Relaxed structures: Ti4AlN3

A uniaxial stress strained Ti4AlN3 along [11-20]. Positive strain is tensile. The atoms and the rest of the lattice relaxed, so that the only stress is the imposed one.

Ti4AlN3 (P63/mmc), -2.4% uniaxial strain along [11-20], relaxed in PBE (VASP):
{"group": "Cmcm", "cell": {"a": 2.924, "b": 5.214, "c": 23.607}, "sites": [["Al", "4c", 0, 0.3248, 0.25], ["N", "4a", 0, 0, 0], ["N", "8f", 0, 0.3358, 0.6056], ["Ti", "8f", 0, 0.0037, 0.6544], ["Ti", "8f", 0, 0.3333, 0.0538]]}

Ti4AlN3 (P63/mmc), -1.2% uniaxial strain along [11-20], relaxed in PBE (VASP):
{"group": "Cmcm", "cell": {"a": 2.96, "b": 5.2, "c": 23.537}, "sites": [["Al", "4c", 0, 0.3294, 0.25], ["N", "4a", 0, 0, 0], ["N", "8f", 0, 0.3343, 0.6056], ["Ti", "8f", 0, 0.0014, 0.6543], ["Ti", "8f", 0, 0.3336, 0.0538]]}

Ti4AlN3 (P63/mmc), +1.2% uniaxial strain along [11-20], relaxed in PBE (VASP):
{"group": "Cmcm", "cell": {"a": 3.031, "b": 5.175, "c": 23.4}, "sites": [["Al", "4c", 0, 0.3372, 0.75], ["N", "4a", 0, 0, 0], ["N", "8f", 0, 0.3325, 0.1056], ["Ti", "8f", 0, 0.0012, 0.6541], ["Ti", "8f", 0, 0.3331, 0.5537]]}

Ti4AlN3 (P63/mmc), +2.4% uniaxial strain along [11-20], relaxed in PBE (VASP):
{"group": "Cmcm", "cell": {"a": 3.067, "b": 5.162, "c": 23.346}, "sites": [["Al", "4c", 0, 0.3408, 0.75], ["N", "4a", 0, 0, 0], ["N", "8f", 0, 0.3316, 0.1056], ["Ti", "8f", 0, 0.0025, 0.6541], ["Ti", "8f", 0, 0.3332, 0.5537]]}

Ti4AlN3 (P63/mmc), +2.4% uniaxial strain along [11-20], other dimensions held, relaxed in PBE (VASP):
{"group": "Cmcm", "cell": {"a": 3.067, "b": 5.188, "c": 23.459}, "sites": [["Al", "4c", 0, 0.3392, 0.75], ["N", "4a", 0, 0, 0], ["N", "8f", 0, 0.3321, 0.1054], ["Ti", "8f", 0, 0.0018, 0.6537], ["Ti", "8f", 0, 0.333, 0.5536]]}
